Relaxed structures: TaMoSe4

In TaMoSe4, one Se atom in 16 (next to 3 Mo) was replaced by As, I or Bi. All runs used one cell of 24 atoms, in which the atoms and the lattice relaxed.

As substituting for Se (next to 3 Mo) in TaMoSe4 (P-6m2), 1 in 16, relaxed in PBE+D3(BJ) (GPAW):
{"group": "P3m1", "cell": {"a": 6.713, "c": 12.481}, "sites": [["As", "1a", 0, 0, 0.1328], ["Mo", "1c", "2/3", "1/3", 0.0013], ["Mo", "3d", 0.1669, 0.3337, 0.0008], ["Se", "1a", 0, 0, 0.8704], ["Se", "1c", "2/3", "1/3", 0.3629], ["Se", "1c", "2/3", "1/3", 0.6347], ["Se", "3d", 0.0005, 0.5003, 0.1319], ["Se", "3d", 0.1653, 0.3306, 0.3622], ["Se", "3d", 0.1669, 0.3339, 0.6361], ["Se", "3d", 0.5008, 0.0016, 0.8694], ["Ta", "1a", 0, 0, 0.5005], ["Ta", "3d", 0.0016, 0.5008, 0.4987]]}

I substituting for Se (next to 3 Mo) in TaMoSe4 (P-6m2), 1 in 16, relaxed in PBE+D3(BJ) (GPAW):
{"group": "P3m1", "cell": {"a": 6.727, "c": 12.625}, "sites": [["I", "1a", 0, 0, 0.1485], ["Mo", "1c", "2/3", "1/3", 0.9964], ["Mo", "3d", 0.1692, 0.3385, 0.9973], ["Se", "1a", 0, 0, 0.8693], ["Se", "1c", "2/3", "1/3", 0.3638], ["Se", "1c", "2/3", "1/3", 0.6382], ["Se", "3d", 0.0013, 0.5006, 0.8654], ["Se", "3d", 0.167, 0.3341, 0.6349], ["Se", "3d", 0.1679, 0.3358, 0.3675], ["Se", "3d", 0.5003, 0.0007, 0.1278], ["Ta", "1a", 0, 0, 0.5011], ["Ta", "3d", 0.5031, 0.0063, 0.5013]]}

Bi substituting for Se (next to 3 Mo) in TaMoSe4 (P-6m2), 1 in 16, relaxed in PBE+D3(BJ) (GPAW):
{"group": "P3m1", "cell": {"a": 6.726, "c": 12.68}, "sites": [["Bi", "1a", 0, 0, 0.1598], ["Mo", "1c", "2/3", "1/3", 0.9955], ["Mo", "3d", 0.1679, 0.3358, 0.9943], ["Se", "1a", 0, 0, 0.8693], ["Se", "1c", "2/3", "1/3", 0.3657], ["Se", "1c", "2/3", "1/3", 0.6367], ["Se", "3d", 0.1665, 0.3331, 0.3682], ["Se", "3d", 0.1671, 0.3342, 0.6359], ["Se", "3d", 0.5001, 0.0003, 0.8656], ["Se", "3d", 0.5002, 0.0004, 0.1247], ["Ta", "1a", 0, 0, 0.5031], ["Ta", "3d", 0.5014, 0.0028, 0.5013]]}
